Relaxed structures from a DFT study of La on Sc's site in Sc2O3 (Ia-3)

They can include metastable forms and reference structures, such as a clean host or a free molecule. Learned potentials proposed many of the starting structures, and made any amorphous part.

A periodic cell (LaO48Sc31), relaxed in HSE06:
80
Lattice="0 0 -9.8336 0 9.8336 0 9.8336 0 0" pbc="T T T"
La 0.002 0.007 -9.83
Sc 7.352 7.002 -9.804
Sc 2.524 7.647 -9.811
O 3.472 1.271 -8.9
O 6.271 3.637 -8.895
O 1.393 6.146 -8.89
O 8.304 8.465 -8.71
O 0.936 3.473 -8.566
O 8.7 1.53 -8.467
O 3.619 3.969 -8.461
O 5.842 6.284 -8.531
O 4.024 8.434 -8.542
O 6.145 0.946 -8.443
O 8.535 5.808 -8.439
O 1.37 8.7 -8.308
Sc 4.886 2.447 -7.73
Sc 9.803 7.307 -7.654
Sc 2.105 4.886 -7.39
Sc 7.007 4.902 -7.371
Sc 2.828 9.797 -7.355
Sc 7.648 0.028 -7.314
Sc 9.795 2.482 -7.008
Sc 4.928 7.364 -7.012
O 1.27 0.938 -6.364
O 8.525 3.991 -6.287
O 3.625 5.842 -6.319
O 6.194 8.89 -6.278
O 3.968 1.377 -6.216
O 5.842 3.519 -6.21
O 0.941 6.272 -6.2
O 8.883 8.438 -6.154
O 1.375 3.62 -5.867
O 8.433 1.295 -5.812
O 6.313 6.206 -5.849
O 3.548 8.526 -5.847
Sc 4.916 -0.001 -4.921
Sc 2.446 2.107 -4.949
Sc 7.364 2.824 -4.908
Sc 4.916 4.917 -4.922
Sc 9.832 4.917 -4.92
Sc 2.466 7.007 -4.936
Sc 7.384 7.726 -4.891
Sc 9.832 9.831 -4.921
O 6.283 1.306 -3.994
O 3.519 3.627 -3.995
O 8.454 6.212 -3.975
O 1.398 8.536 -4.029
O 0.945 1.394 -3.691
O 3.638 0.942 -3.565
O 8.889 3.559 -3.642
O 1.305 5.845 -3.553
O 3.987 6.312 -3.632
O 5.861 8.456 -3.626
O 6.204 3.989 -3.524
O 8.559 8.896 -3.48
Sc 4.902 2.467 -2.829
Sc 0.032 7.352 -2.834
Sc 7.003 0.033 -2.484
Sc 2.821 4.928 -2.473
Sc 7.725 4.947 -2.453
Sc 2.182 9.806 -2.531
Sc 0.027 2.524 -2.188
Sc 4.947 7.385 -2.112
O 8.464 1.127 -1.531
O 1.293 4.025 -1.403
O 6.21 5.862 -1.382
O 1.127 8.307 -1.372
O 3.682 8.884 -1.4
O 5.807 1.399 -1.3
O 3.989 3.55 -1.311
O 8.895 6.357 -1.277
O 1.528 1.369 -1.136
O 8.435 3.683 -0.954
O 3.559 6.193 -0.949
O 6.355 8.56 -0.942
Sc 4.914 -0.001 -0.005
Sc 7.307 2.183 -0.031
Sc 2.479 2.83 -0.041
Sc 4.917 4.917 -0.004
Sc 9.83 4.914 -0.004

A periodic cell (LaO48Sc31, charge +2), relaxed in HSE06:
80
Lattice="0 0 -9.8336 0 9.8336 0 9.8336 0 0" pbc="T T T"
Sc 0.003 4.863 -9.826
Sc 7.411 7.079 -9.806
Sc 7.245 2.191 -9.747
Sc 2.721 7.524 -9.58
La 0.431 0.407 -9.374
O 3.402 1.253 -8.885
O 6.29 3.633 -8.859
O 1.409 6.072 -8.898
O 8.455 8.573 -8.801
O 0.933 3.382 -8.569
O 8.537 5.815 -8.464
O 5.881 6.306 -8.528
O 4.123 8.436 -8.486
O 6.078 0.933 -8.439
O 8.614 1.595 -8.399
O 3.654 3.99 -8.439
O 1.496 8.581 -8.289
Sc 4.867 2.462 -7.683
Sc 9.807 7.293 -7.698
Sc 7.021 4.915 -7.352
Sc 2.115 4.866 -7.347
Sc 2.908 9.774 -7.275
Sc 7.639 9.827 -7.346
Sc 4.956 7.325 -6.962
Sc 9.768 2.534 -6.928
O 1.246 0.901 -6.479
O 8.521 4.018 -6.254
O 3.616 5.837 -6.299
O 6.192 8.878 -6.273
O 3.98 1.364 -6.186
O 5.846 3.504 -6.196
O 0.943 6.272 -6.194
O 8.882 8.418 -6.224
O 8.434 1.286 -5.81
O 1.376 3.619 -5.843
O 6.301 6.172 -5.842
O 3.556 8.514 -5.793
Sc 2.478 2.127 -4.962
Sc 7.359 7.71 -4.952
Sc 9.809 9.812 -4.977
Sc 7.365 2.804 -4.897
Sc 0.006 4.941 -4.897
Sc 4.914 4.895 -4.909
Sc 2.445 7.005 -4.896
Sc 4.931 9.819 -4.886
O 6.308 1.271 -3.96
O 3.527 3.605 -3.977
O 8.429 6.21 -3.954
O 1.355 8.518 -3.929
O 0.962 1.415 -3.769
O 8.445 8.873 -3.669
O 8.913 3.547 -3.64
O 3.979 6.289 -3.616
O 5.821 8.428 -3.602
O 3.65 0.933 -3.528
O 6.22 3.969 -3.516
O 1.278 5.877 -3.513
Sc 9.705 7.395 -2.881
Sc 4.942 2.458 -2.813
Sc 2.121 0.08 -2.571
Sc 2.832 4.93 -2.482
Sc 7.737 4.892 -2.45
Sc 6.99 9.752 -2.514
Sc 0.148 2.551 -2.23
Sc 4.907 7.338 -2.095
O 8.931 0.584 -1.621
O 0.04 9.276 -1.638
O 1.32 4.057 -1.401
O 6.259 5.871 -1.381
O 5.962 1.363 -1.304
O 4.065 3.546 -1.301
O 8.957 6.324 -1.28
O 3.348 8.793 -1.277
O 1.649 1.497 -1.192
O 8.484 3.465 -0.993
O 3.598 6.149 -0.916
O 6.225 8.543 -0.943
Sc 4.87 0.023 -0.004
Sc 2.559 2.916 -0.04
Sc 4.993 4.921 -0.004

A periodic cell (LaO48Sc31, charge +1, net moment 1 μB), relaxed in HSE06:
80
Lattice="0 0 -9.8336 0 9.8336 0 9.8336 0 0" pbc="T T T"
Sc 9.822 4.93 -9.82
Sc 7.353 7.016 -9.799
Sc 2.532 7.632 -9.793
O 3.405 1.262 -8.939
O 6.267 3.64 -8.89
O 1.392 6.148 -8.881
O 8.339 8.491 -8.731
O 0.936 3.46 -8.568
O 8.712 1.513 -8.469
O 3.611 3.966 -8.478
O 5.846 6.29 -8.532
O 4.016 8.442 -8.533
O 6.132 0.954 -8.437
O 8.536 5.825 -8.43
O 1.356 8.723 -8.308
Sc 4.883 2.462 -7.733
Sc 9.81 7.315 -7.656
Sc 2.102 4.88 -7.382
Sc 7.009 4.905 -7.371
Sc 7.655 0.033 -7.32
Sc 2.816 9.794 -7.347
Sc 9.802 2.471 -6.993
Sc 4.928 7.364 -7.015
O 1.275 0.934 -6.265
O 8.527 3.978 -6.293
O 3.624 5.836 -6.323
O 6.205 8.883 -6.289
O 3.968 1.383 -6.235
O 5.834 3.519 -6.216
O 0.938 6.267 -6.203
O 8.888 8.441 -6.147
O 1.378 3.612 -5.859
O 8.443 1.289 -5.797
O 6.311 6.203 -5.849
O 3.551 8.525 -5.845
Sc 2.503 2.122 -4.952
Sc 7.346 2.823 -4.919
Sc 4.917 4.92 -4.921
Sc 9.83 4.921 -4.93
Sc 2.47 6.993 -4.948
Sc 7.371 7.718 -4.89
Sc 4.935 9.831 -4.936
Sc 9.801 9.788 -4.92
O 6.286 1.307 -3.99
O 3.528 3.628 -3.99
O 8.451 6.213 -3.974
O 1.391 8.525 -4.041
O 3.648 0.928 -3.59
O 0.976 1.438 -3.559
O 8.872 3.562 -3.648
O 1.3 5.838 -3.556
O 3.981 6.312 -3.632
O 5.865 8.456 -3.627
O 6.2 3.991 -3.527
O 8.562 8.893 -3.469
Sc 4.905 2.466 -2.825
Sc 0.027 7.335 -2.824
Sc 2.267 9.674 -2.57
Sc 6.998 0.035 -2.478
Sc 2.818 4.932 -2.474
Sc 7.699 4.971 -2.459
Sc 9.758 2.614 -2.158
Sc 4.957 7.369 -2.116
O 8.457 1.143 -1.511
O 1.278 4.019 -1.388
O 6.211 5.871 -1.38
O 1.145 8.293 -1.367
O 3.702 8.86 -1.396
O 1.569 1.355 -1.337
O 5.8 1.397 -1.294
O 3.987 3.558 -1.313
O 8.891 6.362 -1.271
O 8.407 3.707 -0.947
O 3.558 6.19 -0.947
O 6.355 8.565 -0.937
La 0.015 0.008 -0.024
Sc 7.292 2.179 -0.017
Sc 2.497 2.866 -0.042
Sc 4.923 4.925 -0.007
Sc 4.915 9.83 -0.001

A periodic cell (LaO48Sc31, charge +2), relaxed in DD-RSH-CAM:
80
Lattice="0 0 -9.8336 0 9.8336 0 9.8336 0 0" pbc="T T T"
Sc 0.006 4.863 -9.825
Sc 7.405 7.075 -9.804
Sc 7.244 2.198 -9.745
Sc 2.721 7.523 -9.578
La 0.406 0.381 -9.394
O 3.415 1.258 -8.878
O 6.284 3.633 -8.853
O 1.405 6.078 -8.893
O 8.452 8.566 -8.798
O 0.939 3.397 -8.566
O 8.533 5.817 -8.47
O 5.881 6.3 -8.522
O 4.117 8.441 -8.482
O 6.085 0.94 -8.443
O 8.619 1.587 -8.403
O 3.652 3.984 -8.44
O 1.494 8.585 -8.291
Sc 4.869 2.46 -7.679
Sc 9.806 7.29 -7.691
Sc 2.116 4.868 -7.348
Sc 7.021 4.916 -7.35
Sc 2.901 9.778 -7.272
Sc 7.636 9.828 -7.344
Sc 4.955 7.329 -6.963
Sc 9.773 2.533 -6.934
O 1.251 0.908 -6.464
O 8.52 4.013 -6.252
O 3.613 5.84 -6.29
O 6.197 8.875 -6.268
O 3.975 1.363 -6.186
O 5.848 3.511 -6.196
O 0.943 6.266 -6.198
O 8.879 8.426 -6.229
O 8.439 1.289 -5.814
O 1.374 3.618 -5.847
O 6.296 6.176 -5.845
O 3.56 8.513 -5.793
Sc 2.479 2.131 -4.956
Sc 7.357 7.708 -4.952
Sc 9.808 9.814 -4.978
Sc 7.368 2.806 -4.899
Sc 0.006 4.939 -4.896
Sc 4.916 4.896 -4.905
Sc 2.443 7.005 -4.895
Sc 4.932 9.82 -4.886
O 6.304 1.276 -3.959
O 3.535 3.605 -3.971
O 8.433 6.21 -3.957
O 1.35 8.515 -3.925
O 0.972 1.409 -3.764
O 8.44 8.865 -3.678
O 8.913 3.552 -3.634
O 3.975 6.285 -3.608
O 5.819 8.434 -3.598
O 3.65 0.936 -3.53
O 6.226 3.965 -3.519
O 1.282 5.878 -3.518
Sc 9.699 7.394 -2.888
Sc 4.946 2.459 -2.811
Sc 2.122 0.081 -2.572
Sc 2.831 4.928 -2.478
Sc 6.993 9.752 -2.519
Sc 7.739 4.893 -2.45
Sc 0.151 2.549 -2.234
Sc 4.91 7.337 -2.093
O 8.939 0.575 -1.654
O 0.034 9.293 -1.67
O 1.321 4.052 -1.396
O 6.264 5.87 -1.374
O 5.971 1.359 -1.305
O 4.06 3.55 -1.302
O 8.953 6.322 -1.281
O 3.342 8.793 -1.27
O 1.639 1.493 -1.184
O 8.493 3.462 -0.996
O 3.605 6.155 -0.916
O 6.222 8.542 -0.947
Sc 4.871 0.023 0
Sc 2.558 2.908 -0.037
Sc 4.989 4.921 -0.001

A periodic cell (LaO48Sc31, charge +1, net moment 1 μB), relaxed in DD-RSH-CAM:
80
Lattice="0 0 -9.8336 0 9.8336 0 9.8336 0 0" pbc="T T T"
Sc 9.82 4.929 -9.825
Sc 7.346 7.007 -9.798
Sc 2.53 7.639 -9.802
O 3.411 1.277 -8.94
O 6.267 3.642 -8.886
O 1.388 6.152 -8.881
O 8.317 8.472 -8.712
O 0.943 3.487 -8.557
O 8.72 1.504 -8.477
O 3.622 3.981 -8.464
O 5.848 6.288 -8.53
O 4.01 8.45 -8.534
O 6.136 0.96 -8.441
O 8.538 5.823 -8.44
O 1.35 8.724 -8.328
Sc 4.887 2.459 -7.722
Sc 9.807 7.318 -7.646
Sc 2.103 4.89 -7.37
Sc 7.01 4.914 -7.367
Sc 7.655 0.035 -7.308
Sc 2.806 9.799 -7.35
Sc 9.806 2.468 -7
Sc 4.932 7.371 -7.017
O 1.276 0.935 -6.272
O 8.524 3.977 -6.293
O 3.624 5.846 -6.315
O 6.205 8.89 -6.282
O 3.954 1.379 -6.235
O 5.839 3.528 -6.219
O 0.937 6.262 -6.208
O 8.888 8.456 -6.145
O 1.367 3.61 -5.855
O 6.302 6.209 -5.85
O 3.552 8.523 -5.853
O 8.443 1.302 -5.803
Sc 2.47 6.989 -4.951
Sc 4.93 0.002 -4.942
Sc 2.467 2.112 -4.926
Sc 7.344 2.828 -4.923
Sc 4.916 4.92 -4.921
Sc 9.826 4.921 -4.935
Sc 7.375 7.724 -4.897
Sc 9.809 9.823 -4.9
O 1.385 8.509 -4.054
O 6.278 1.317 -3.991
O 3.531 3.62 -3.985
O 8.454 6.217 -3.977
O 3.654 0.923 -3.594
O 8.864 3.573 -3.649
O 1.301 5.831 -3.558
O 3.975 6.304 -3.628
O 5.866 8.464 -3.627
O 0.989 1.388 -3.522
O 6.199 3.987 -3.532
O 8.556 8.892 -3.472
Sc 4.9 2.466 -2.82
Sc 0.024 7.331 -2.838
Sc 2.269 9.66 -2.609
Sc 6.991 0.037 -2.49
Sc 2.82 4.922 -2.479
Sc 7.693 4.975 -2.465
Sc 9.744 2.607 -2.198
Sc 4.956 7.373 -2.12
O 8.462 1.151 -1.523
O 1.285 3.968 -1.391
O 6.213 5.877 -1.375
O 1.153 8.297 -1.392
O 3.703 8.858 -1.398
O 5.811 1.396 -1.297
O 3.991 3.571 -1.304
O 8.891 6.358 -1.277
O 1.666 1.324 -1.244
O 8.413 3.708 -0.961
O 3.56 6.191 -0.95
O 6.356 8.565 -0.941
Sc 7.296 2.19 -0.016
Sc 2.52 2.908 -0.002
Sc 4.931 4.933 -0.006
Sc 4.915 9.832 -0.004
La 9.783 9.774 -0.04

A periodic cell (LaO48Sc31), relaxed in DD-RSH-CAM:
80
Lattice="0 0 -9.8336 0 9.8336 0 9.8336 0 0" pbc="T T T"
La 0.001 0.006 -9.83
Sc 7.351 7.001 -9.804
Sc 2.521 7.646 -9.814
O 3.478 1.275 -8.897
O 6.266 3.634 -8.894
O 1.388 6.148 -8.889
O 8.307 8.458 -8.71
O 0.939 3.479 -8.562
O 8.7 1.526 -8.461
O 3.617 3.968 -8.465
O 5.844 6.279 -8.528
O 4.02 8.438 -8.541
O 6.147 0.948 -8.448
O 8.535 5.812 -8.442
O 1.376 8.7 -8.312
Sc 4.888 2.448 -7.729
Sc 9.807 7.311 -7.653
Sc 2.106 4.888 -7.389
Sc 7.009 4.901 -7.372
Sc 2.829 9.797 -7.353
Sc 7.648 0.025 -7.317
Sc 9.795 2.484 -7.007
Sc 4.928 7.365 -7.014
O 1.273 0.941 -6.358
O 8.523 3.989 -6.282
O 3.623 5.845 -6.313
O 6.197 8.889 -6.273
O 3.966 1.373 -6.219
O 5.845 3.525 -6.212
O 0.941 6.267 -6.202
O 8.881 8.443 -6.155
O 1.371 3.618 -5.869
O 6.307 6.208 -5.852
O 8.438 1.296 -5.815
O 3.553 8.524 -5.849
Sc 4.916 0 -4.921
Sc 2.447 2.108 -4.947
Sc 7.365 2.822 -4.907
Sc 4.916 4.917 -4.922
Sc 9.832 4.917 -4.92
Sc 2.464 7.009 -4.936
Sc 7.383 7.725 -4.892
Sc 9.832 9.831 -4.921
O 6.277 1.308 -3.992
O 3.525 3.625 -3.991
O 8.458 6.214 -3.974
O 1.394 8.535 -4.025
O 0.947 1.39 -3.689
O 3.635 0.943 -3.57
O 8.888 3.564 -3.64
O 1.308 5.846 -3.559
O 3.984 6.306 -3.629
O 5.862 8.46 -3.624
O 6.206 3.986 -3.53
O 8.556 8.893 -3.486
Sc 4.902 2.465 -2.827
Sc 0.032 7.35 -2.835
Sc 7.001 0.033 -2.486
Sc 2.82 4.928 -2.472
Sc 7.724 4.945 -2.453
Sc 2.183 9.809 -2.528
Sc 0.024 2.521 -2.189
Sc 4.945 7.384 -2.113
O 8.457 1.128 -1.528
O 1.294 4.022 -1.399
O 6.212 5.864 -1.379
O 1.127 8.311 -1.379
O 3.68 8.882 -1.395
O 5.811 1.395 -1.3
O 3.987 3.555 -1.313
O 8.892 6.351 -1.281
O 1.524 1.375 -1.136
O 8.44 3.682 -0.956
O 3.564 6.196 -0.949
O 6.349 8.556 -0.945
Sc 4.915 -0.001 -0.005
Sc 7.31 2.184 -0.028
Sc 2.481 2.831 -0.041
Sc 4.917 4.917 -0.004
Sc 9.83 4.914 -0.004

A periodic cell (LaO48Sc31, charge +1, net moment 1 μB), relaxed in HSE06:
80
Lattice="0 0 -9.8336 0 9.8336 0 9.8336 0 0" pbc="T T T"
Sc 4.923 0.032 -9.778
Sc 9.825 4.913 -9.832
Sc 7.342 7.011 -9.798
Sc 2.545 7.551 -9.668
O 3.467 1.268 -8.899
O 6.28 3.63 -8.89
O 1.392 6.126 -8.861
O 8.303 8.471 -8.724
O 0.932 3.474 -8.571
O 8.731 1.484 -8.502
O 3.617 3.967 -8.462
O 5.836 6.281 -8.53
O 4.028 8.434 -8.542
O 6.145 0.949 -8.44
O 8.528 5.814 -8.444
O 1.354 8.683 -8.297
Sc 4.883 2.464 -7.722
Sc 9.782 7.301 -7.632
Sc 2.109 4.87 -7.369
Sc 7.01 4.903 -7.367
Sc 7.652 0.021 -7.319
Sc 2.813 9.807 -7.345
Sc 9.794 2.474 -7.026
Sc 4.942 7.362 -6.999
O 1.266 0.94 -6.368
O 8.529 3.986 -6.295
O 3.626 5.85 -6.32
O 6.197 8.894 -6.274
O 3.967 1.379 -6.221
O 5.842 3.522 -6.208
O 0.942 6.274 -6.192
O 8.874 8.435 -6.149
O 1.37 3.621 -5.876
O 8.423 1.297 -5.832
O 6.319 6.208 -5.84
O 3.55 8.534 -5.85
Sc 2.452 2.134 -4.976
Sc 4.924 0.005 -4.929
Sc 9.811 0.011 -4.938
Sc 7.363 2.824 -4.913
Sc 0.001 4.911 -4.928
Sc 4.915 4.914 -4.927
Sc 2.469 7.017 -4.939
Sc 7.381 7.727 -4.885
O 6.286 1.306 -3.985
O 3.521 3.633 -3.996
O 8.475 6.224 -3.966
O 1.381 8.558 -4.037
O 0.932 1.431 -3.72
O 3.639 0.961 -3.573
O 8.884 3.566 -3.648
O 1.309 5.848 -3.562
O 3.987 6.303 -3.637
O 5.855 8.451 -3.619
O 6.209 3.997 -3.522
O 8.569 8.899 -3.454
Sc 0.049 7.34 -2.861
Sc 4.909 2.482 -2.827
Sc 2.142 0.076 -2.628
Sc 6.986 0.03 -2.477
Sc 2.818 4.926 -2.473
Sc 7.732 4.948 -2.468
Sc 0.01 2.54 -2.187
Sc 4.962 7.311 -2.138
O 8.46 1.122 -1.52
O 3.596 8.879 -1.48
O 1.286 4.032 -1.401
O 6.233 5.856 -1.384
O 1.374 8.283 -1.367
O 5.787 1.387 -1.287
O 3.983 3.551 -1.311
O 8.937 6.429 -1.262
O 1.502 1.375 -1.149
O 8.431 3.704 -0.954
O 3.585 6.196 -0.94
O 6.264 8.557 -0.939
Sc 7.318 2.181 -0.034
Sc 2.469 2.831 -0.04
Sc 4.929 4.897 -0.001
La 0.02 9.797 -0.031

A periodic cell (LaO48Sc31, charge +1, net moment 1 μB), relaxed in DD-RSH-CAM:
80
Lattice="0 0 -9.8336 0 9.8336 0 9.8336 0 0" pbc="T T T"
Sc 4.963 0.029 -9.768
Sc 4.924 4.911 -9.827
Sc 9.821 4.899 -9.829
Sc 7.356 7.007 -9.791
Sc 2.474 7.536 -9.674
O 3.482 1.267 -8.906
O 6.267 3.631 -8.892
O 1.373 6.116 -8.855
O 8.307 8.467 -8.72
O 0.939 3.472 -8.562
O 4.001 8.433 -8.58
O 8.712 1.503 -8.483
O 3.616 3.969 -8.465
O 5.845 6.28 -8.529
O 6.15 0.95 -8.437
O 8.524 5.811 -8.443
O 1.347 8.671 -8.283
Sc 4.881 2.465 -7.721
Sc 9.773 7.296 -7.621
Sc 2.106 4.86 -7.361
Sc 7.008 4.901 -7.364
Sc 2.812 9.804 -7.351
Sc 7.651 0.023 -7.31
Sc 9.788 2.478 -7.017
Sc 4.935 7.361 -7.013
O 1.267 0.943 -6.367
O 8.521 3.985 -6.28
O 3.62 5.851 -6.318
O 6.192 8.889 -6.276
O 3.959 1.374 -6.224
O 5.841 3.523 -6.212
O 0.942 6.262 -6.195
O 8.863 8.444 -6.156
O 1.364 3.615 -5.868
O 3.553 8.529 -5.865
O 8.425 1.298 -5.826
O 6.306 6.21 -5.85
Sc 2.449 2.125 -4.97
Sc 4.918 0.002 -4.927
Sc 9.81 0.004 -4.939
Sc 7.36 2.822 -4.906
Sc 4.914 4.911 -4.927
Sc 9.83 4.915 -4.919
Sc 2.467 7.015 -4.942
Sc 7.382 7.722 -4.887
O 6.273 1.308 -3.978
O 3.522 3.626 -3.988
O 8.476 6.225 -3.962
O 1.37 8.548 -4.042
O 0.931 1.408 -3.71
O 3.628 0.954 -3.573
O 8.884 3.57 -3.639
O 1.315 5.859 -3.562
O 3.995 6.295 -3.637
O 5.87 8.457 -3.625
O 6.21 3.991 -3.53
O 8.567 8.893 -3.469
Sc 4.903 2.479 -2.822
Sc 0.053 7.348 -2.837
Sc 2.109 0.056 -2.62
Sc 7 0.034 -2.48
Sc 2.82 4.936 -2.475
Sc 7.74 4.944 -2.464
Sc 0.014 2.538 -2.183
Sc 5.011 7.302 -2.151
O 3.712 8.956 -1.589
O 8.462 1.122 -1.513
O 1.295 4.038 -1.392
O 6.239 5.848 -1.377
O 1.319 8.316 -1.363
O 5.798 1.382 -1.29
O 3.982 3.575 -1.311
O 8.927 6.385 -1.267
O 1.5 1.388 -1.152
O 8.444 3.684 -0.958
O 3.593 6.254 -0.951
O 6.298 8.547 -0.945
Sc 7.322 2.189 -0.034
Sc 2.477 2.831 -0.044
La 0.02 9.82 -0.004
